Relaxed structures: CoGa

In CoGa, one Co atom in 16 was replaced by Ge, As or Pd. All runs used one cell of 32 atoms, in which the atoms and the lattice relaxed.

Ge substituting for Co in CoGa (Pm-3m), 1 in 16, spin-polarized, relaxed in r2SCAN (doubtful: the cells may be in different spin or electronic states, so their differences needn't come from the stated change):
{"group": "Fm-3m", "cell": {"a": 11.536}, "sites": [["Co", "4b", 0, 0, 0.5], ["Co", "8c", 0.25, 0.25, 0.25], ["Co", "24d", 0, 0.25, 0.25], ["Co", "24e", 0, 0, 0.2454], ["Ga", "32f", 0.1239, 0.1239, 0.3761], ["Ga", "32f", 0.1319, 0.1319, 0.1319], ["Ge", "4a", 0, 0, 0]]}

Ge substituting for Co in CoGa (Pm-3m), 1 in 16, spin-polarized, relaxed in PBEsol:
{"group": "Fm-3m", "cell": {"a": 11.469}, "sites": [["Co", "4b", 0, 0, 0.5], ["Co", "8c", 0.25, 0.25, 0.25], ["Co", "24d", 0, 0.25, 0.25], ["Co", "24e", 0, 0, 0.2483], ["Ga", "32f", 0.1239, 0.1239, 0.3761], ["Ga", "32f", 0.1305, 0.1305, 0.1305], ["Ge", "4a", 0, 0, 0]]}

Ge substituting for Co in CoGa (Pm-3m), 1 in 16, spin-polarized, relaxed in r2SCAN+rVV10 (doubtful: the cells may be in different spin or electronic states, so their differences needn't come from the stated change):
{"group": "Fm-3m", "cell": {"a": 11.495}, "sites": [["Co", "4b", 0, 0, 0.5], ["Co", "8c", 0.25, 0.25, 0.25], ["Co", "24d", 0, 0.25, 0.25], ["Co", "24e", 0, 0, 0.2455], ["Ga", "32f", 0.1239, 0.1239, 0.3761], ["Ga", "32f", 0.1318, 0.1318, 0.1318], ["Ge", "4a", 0, 0, 0]]}

As substituting for Co in CoGa (Pm-3m), 1 in 16, spin-polarized, relaxed in r2SCAN (doubtful: the cells may be in different spin or electronic states, so their differences needn't come from the stated change):
{"group": "Fm-3m", "cell": {"a": 11.561}, "sites": [["As", "4a", 0, 0, 0], ["Co", "4b", 0, 0, 0.5], ["Co", "8c", 0.25, 0.25, 0.25], ["Co", "24d", 0, 0.25, 0.25], ["Co", "24e", 0, 0, 0.2461], ["Ga", "32f", 0.1237, 0.1237, 0.3763], ["Ga", "32f", 0.1327, 0.1327, 0.1327]]}

As substituting for Co in CoGa (Pm-3m), 1 in 16, spin-polarized, relaxed in PBEsol:
{"group": "Fm-3m", "cell": {"a": 11.476}, "sites": [["As", "4a", 0, 0, 0], ["Co", "4b", 0, 0, 0.5], ["Co", "8c", 0.25, 0.25, 0.25], ["Co", "24d", 0, 0.25, 0.25], ["Co", "24e", 0, 0, 0.2495], ["Ga", "32f", 0.1237, 0.1237, 0.3763], ["Ga", "32f", 0.1307, 0.1307, 0.1307]]}

As substituting for Co in CoGa (Pm-3m), 1 in 16, spin-polarized, relaxed in r2SCAN+rVV10 (doubtful: the cells may be in different spin or electronic states, so their differences needn't come from the stated change):
{"group": "Fm-3m", "cell": {"a": 11.519}, "sites": [["As", "4a", 0, 0, 0], ["Co", "4b", 0, 0, 0.5], ["Co", "8c", 0.25, 0.25, 0.25], ["Co", "24d", 0, 0.25, 0.25], ["Co", "24e", 0, 0, 0.2462], ["Ga", "32f", 0.1237, 0.1237, 0.3763], ["Ga", "32f", 0.1326, 0.1326, 0.1326]]}

Pd substituting for Co in CoGa (Pm-3m), 1 in 16, spin-polarized, relaxed in r2SCAN (doubtful: the cells may be in different spin or electronic states, so their differences needn't come from the stated change):
{"group": "Fm-3m", "cell": {"a": 11.484}, "sites": [["Co", "4b", 0, 0, 0.5], ["Co", "8c", 0.25, 0.25, 0.25], ["Co", "24d", 0, 0.25, 0.25], ["Co", "24e", 0, 0, 0.2489], ["Ga", "32f", 0.1244, 0.1244, 0.3756], ["Ga", "32f", 0.1289, 0.1289, 0.1289], ["Pd", "4a", 0, 0, 0]]}

Pd substituting for Co in CoGa (Pm-3m), 1 in 16, spin-polarized, relaxed in PBEsol:
{"group": "Fm-3m", "cell": {"a": 11.425}, "sites": [["Co", "4b", 0, 0, 0.5], ["Co", "8c", 0.25, 0.25, 0.25], ["Co", "24d", 0, 0.25, 0.25], ["Co", "24e", 0, 0, 0.2497], ["Ga", "32f", 0.1243, 0.1243, 0.3757], ["Ga", "32f", 0.1286, 0.1286, 0.1286], ["Pd", "4a", 0, 0, 0]]}

Pd substituting for Co in CoGa (Pm-3m), 1 in 16, spin-polarized, relaxed in r2SCAN+rVV10 (doubtful: the cells may be in different spin or electronic states, so their differences needn't come from the stated change):
{"group": "Fm-3m", "cell": {"a": 11.445}, "sites": [["Co", "4b", 0, 0, 0.5], ["Co", "8c", 0.25, 0.25, 0.25], ["Co", "24d", 0, 0.25, 0.25], ["Co", "24e", 0, 0, 0.2489], ["Ga", "32f", 0.1244, 0.1244, 0.3756], ["Ga", "32f", 0.1289, 0.1289, 0.1289], ["Pd", "4a", 0, 0, 0]]}
